Relaxed structures: Zn3S2Se

Films of Zn3S2Se with (10-10) faces were cut to different thicknesses. Each has the bulk's composition, and bare surfaces. Indices refer to the conventional cell of the ordered crystal (P31m). On the hexagonal axes of the simpler crystal in which S and Se aren't told apart, (10-10) is of the type {11-20}. The in-plane lattice was held at the bulk's, and all atoms relaxed.

Zn3S2Se (P31m), relaxed in HSE06:
{"group": "P31m", "cell": {"a": 6.75, "c": 6.388}, "sites": [["S", "1a", 0, 0, 0.8743], ["S", "3c", 0, 0.6701, 0.3758], ["Se", "2b", "1/3", "2/3", 0.8736], ["Zn", "1a", 0, 0, 0.5038], ["Zn", "2b", "1/3", "2/3", 0.4873], ["Zn", "3c", 0, 0.678, 0.0076]]}

The (10-10) surface of Zn3S2Se (P31m), 5.8 Å film, relaxed in HSE06:
12
Lattice="6.7504 0 0 0 6.3877 0 0 0 16.8461" pbc="T T F"
Se 6.621 0.834 6.283
S 2.348 4.043 6.439
Zn 0.339 3.091 6.86
Zn 1.953 6.228 6.863
Zn 5.616 0.096 8.423
S 3.351 0.875 8.423
Zn 3.369 3.301 8.423
S 5.643 4.067 8.423
Zn 0.339 3.091 9.986
Zn 1.953 6.228 9.983
S 2.348 4.043 10.407
Se 6.621 0.834 10.563

The (10-10) surface of Zn3S2Se (P31m), 5.8 Å film, relaxed in PBEsol:
12
Lattice="6.6612 0 0 0 6.316 0 0 0 16.8461" pbc="T T F"
Se 6.526 0.826 6.295
S 2.326 3.998 6.449
Zn 0.345 3.052 6.911
Zn 1.916 6.153 6.915
Zn 5.558 0.094 8.423
S 3.324 0.875 8.423
Zn 3.31 3.262 8.423
S 5.551 4.03 8.423
Zn 0.345 3.052 9.935
Zn 1.916 6.153 9.931
S 2.326 3.998 10.397
Se 6.526 0.826 10.551

The (10-10) surface of Zn3S2Se (P31m), 5.8 Å film, relaxed in r2SCAN:
12
Lattice="6.7029 0 0 0 6.354 0 0 0 16.8461" pbc="T T F"
Se 6.573 0.832 6.293
S 2.334 4.023 6.447
Zn 0.342 3.072 6.888
Zn 1.934 6.191 6.891
Zn 5.582 0.093 8.423
S 3.335 0.875 8.423
Zn 3.341 3.281 8.423
S 5.596 4.05 8.423
Zn 0.342 3.072 9.958
Zn 1.934 6.191 9.955
S 2.334 4.023 10.399
Se 6.573 0.832 10.553

The (10-10) surface of Zn3S2Se (P31m), 11.5 Å film, relaxed in HSE06:
24
Lattice="6.7504 0 0 0 6.3877 0 0 0 22.6153" pbc="T T F"
Se 6.644 0.802 6.181
S 2.304 4.003 6.444
Zn 0.324 3.019 6.922
Zn 1.921 6.181 6.904
Zn 5.577 0.014 8.231
Zn 3.381 3.228 8.345
S 3.372 0.839 8.371
S 5.615 4.03 8.414
Zn 2.317 0.011 10.314
Se 0.003 0.85 10.268
S 2.279 4.038 10.309
Zn 0.015 3.326 10.372
Zn 3.39 3.326 12.244
Zn 5.692 0.011 12.301
Se 3.378 0.85 12.347
S 5.654 4.038 12.306
S 6.747 0.839 14.244
S 2.24 4.03 14.201
Zn 0.006 3.228 14.27
Zn 2.202 0.014 14.384
Zn 3.699 3.019 15.694
Zn 5.296 6.181 15.711
S 5.679 4.003 16.172
Se 3.268 0.802 16.434

The (10-10) surface of Zn3S2Se (P31m), 11.5 Å film, relaxed in PBEsol:
24
Lattice="6.6612 0 0 0 6.316 0 0 0 22.6153" pbc="T T F"
Se 6.55 0.794 6.231
S 2.28 3.958 6.497
Zn 0.329 2.977 7.007
Zn 1.882 6.107 6.992
Zn 5.513 0.012 8.27
S 3.338 0.836 8.41
Zn 3.327 3.19 8.39
S 5.531 3.99 8.456
Zn 2.29 0.008 10.321
Se 0.004 0.844 10.281
S 2.248 3.995 10.324
Zn 0.015 3.292 10.379
Zn 3.346 3.292 12.236
Zn 5.621 0.008 12.295
Se 3.335 0.844 12.334
S 5.578 3.995 12.291
S 0.007 0.836 14.205
Zn 6.658 3.19 14.225
S 2.2 3.99 14.159
Zn 2.182 0.012 14.346
Zn 3.659 2.977 15.608
Zn 5.213 6.107 15.623
S 5.61 3.958 16.118
Se 3.219 0.794 16.385

The (10-10) surface of Zn3S2Se (P31m), 11.5 Å film, relaxed in r2SCAN:
24
Lattice="6.7029 0 0 0 6.354 0 0 0 22.6153" pbc="T T F"
Se 6.596 0.8 6.211
S 2.29 3.984 6.474
Zn 1.901 6.146 6.949
Zn 0.327 2.999 6.965
Zn 5.541 0.012 8.252
S 3.352 0.838 8.391
Zn 3.354 3.209 8.368
S 5.572 4.012 8.435
Zn 2.302 0.008 10.317
Se 0.003 0.847 10.277
S 2.262 4.018 10.318
Zn 0.015 3.308 10.376
Zn 3.366 3.308 12.24
Zn 5.654 0.008 12.298
Se 3.354 0.847 12.338
S 5.614 4.018 12.297
S 0.001 0.838 14.225
Zn 0.002 3.209 14.247
S 2.22 4.012 14.181
Zn 2.19 0.012 14.363
Zn 3.678 2.999 15.65
Zn 5.252 6.146 15.666
S 5.641 3.984 16.141
Se 3.244 0.8 16.404

The (10-10) surface of Zn3S2Se (P31m), 17.3 Å film, relaxed in HSE06:
36
Lattice="6.7504 0 0 0 6.3877 0 0 0 28.3844" pbc="T T F"
Se 6.629 0.785 6.141
S 2.293 3.982 6.416
Zn 0.312 2.998 6.892
Zn 1.909 6.164 6.85
Zn 5.571 6.384 8.196
S 3.365 0.823 8.308
Zn 3.37 3.213 8.321
S 5.607 4.013 8.389
Se 6.746 0.83 10.234
Zn 2.306 6.377 10.238
Zn 0.014 3.305 10.342
S 2.276 4.019 10.293
Se 3.394 0.845 12.243
Zn 3.389 3.313 12.248
S 5.649 4.026 12.282
Zn 5.689 6.381 12.285
S 0.014 0.835 14.192
Zn 0.022 3.201 14.192
S 2.242 4.024 14.192
Zn 2.191 6.374 14.192
Se 3.394 0.845 16.142
Zn 3.389 3.313 16.137
S 5.649 4.026 16.103
Zn 5.689 6.381 16.1
Zn 0.014 3.305 18.043
S 2.276 4.019 18.092
Zn 2.306 6.377 18.146
Se 6.746 0.83 18.151
S 5.607 4.013 19.995
S 3.365 0.823 20.076
Zn 3.37 3.213 20.063
Zn 5.571 6.384 20.189
Zn 0.312 2.998 21.492
Zn 1.909 6.164 21.534
S 2.293 3.982 21.968
Se 6.629 0.785 22.243

The (10-10) surface of Zn3S2Se (P31m), 17.3 Å film, relaxed in PBEsol:
36
Lattice="6.6612 0 0 0 6.316 0 0 0 28.3844" pbc="T T F"
Se 6.534 0.778 6.228
S 2.268 3.937 6.51
Zn 0.316 2.956 7.019
Zn 1.868 6.09 6.977
Zn 5.506 6.31 8.272
S 3.331 0.82 8.384
Zn 3.316 3.175 8.406
S 5.523 3.973 8.472
Se 6.658 0.824 10.284
S 2.245 3.977 10.347
Zn 2.279 6.304 10.281
Zn 0.014 3.271 10.391
Se 3.35 0.838 12.267
Zn 3.345 3.278 12.275
S 5.575 3.981 12.309
Zn 5.617 6.305 12.312
S 0.014 0.828 14.192
Zn 0.023 3.161 14.192
S 2.212 3.979 14.192
Zn 2.159 6.298 14.192
Se 3.35 0.838 16.117
Zn 3.345 3.278 16.109
S 5.575 3.981 16.075
Zn 5.617 6.305 16.072
Zn 0.014 3.271 17.993
S 2.245 3.977 18.037
Se 6.658 0.824 18.1
Zn 2.279 6.304 18.104
S 5.523 3.973 19.912
S 3.331 0.82 20.001
Zn 3.316 3.175 19.978
Zn 5.506 6.31 20.112
Zn 0.316 2.956 21.366
Zn 1.868 6.09 21.408
S 2.268 3.937 21.875
Se 6.534 0.778 22.156

The (10-10) surface of Zn3S2Se (P31m), 17.3 Å film, relaxed in r2SCAN:
36
Lattice="6.7029 0 0 0 6.354 0 0 0 28.3844" pbc="T T F"
Se 6.581 0.784 6.191
S 2.279 3.964 6.468
Zn 1.888 6.129 6.916
Zn 0.315 2.979 6.957
Zn 5.535 6.348 8.237
S 3.346 0.822 8.348
Zn 3.343 3.194 8.365
S 5.564 3.994 8.431
Se 6.699 0.827 10.262
S 2.26 4 10.322
Zn 2.291 6.341 10.262
Zn 0.014 3.287 10.368
Se 3.37 0.842 12.256
Zn 3.365 3.295 12.262
S 5.61 4.005 12.296
Zn 5.65 6.344 12.3
S 0.014 0.832 14.192
Zn 0.022 3.181 14.192
S 2.226 4.003 14.192
Zn 2.174 6.337 14.192
Se 3.37 0.842 16.129
Zn 3.365 3.295 16.122
S 5.61 4.005 16.089
Zn 5.65 6.344 16.085
Zn 0.014 3.287 18.017
Se 6.699 0.827 18.122
S 2.26 4 18.063
Zn 2.291 6.341 18.123
S 3.346 0.822 20.037
Zn 3.343 3.194 20.019
S 5.564 3.994 19.953
Zn 5.535 6.348 20.148
Zn 0.315 2.979 21.427
Zn 1.888 6.129 21.468
S 2.279 3.964 21.916
Se 6.581 0.784 22.193
